Crystal record: Li2Zn4PtNi (R-3m)

Li2Zn4PtNi was modelled from Li2Mg4PtNi (R-3m; itself made from LiMg2Pt by substitution) by replacing Mg by Zn.

We optimised the atoms and lattice with plane-wave PBE in VASP, keeping the symmetry. For comparison we relaxed it with the machine-learned potential PET-OMat-S.

Computing times, on virtual CPUs of a shared server
Method | k-points | One run
PBE (VASP) | 9×9×9 | 98 s on 4 CPUs
PET-OMat-S | n/a | under 1 s on 1 CPU
One run is the wall time to compute the 8-atom cell from scratch, at fixed geometry with those k-points, plus any analysis of its bands, orbitals and charges, which differs between methods.

The density of states is a broadened average over interpolated bands, and can be 20% or more from the value at the Fermi level itself. The properties listed below are for a state with no moment on Ni.

Property | Method and value
Formation energy (eV/atom) | PBE gives −0.400, PET-OMat-S gives −0.406
Volume per atom (Å³) | PBE gives 13.49, PET-OMat-S gives 13.46
Bulk modulus (GPa) | PET-OMat-S gives 95
Density of states at E_F (states/eV per atom) | PBE gives 0.34

It has no band gap in PBE.

At 0 K, PET-OMat-S finds no imaginary vibration in a supercell of 32 atoms.

The crystal is trigonal (R-3m). Its primitive cell in POSCAR format:
Li2Zn4PtNi
1.0
-4.2391 0 0
2.1196 -3.6712 0
2.1196 1.2237 6.9326
Li Zn Ni Pt
2 4 1 1
Direct
0.5053 0.2527 0.758
0.4947 0.7473 0.242
0.7596 0.3798 0.1394
0.2404 0.6202 0.8606
0.7418 0.8709 0.6126
0.2582 0.1291 0.3874
0 0.5 0.5
0 0 0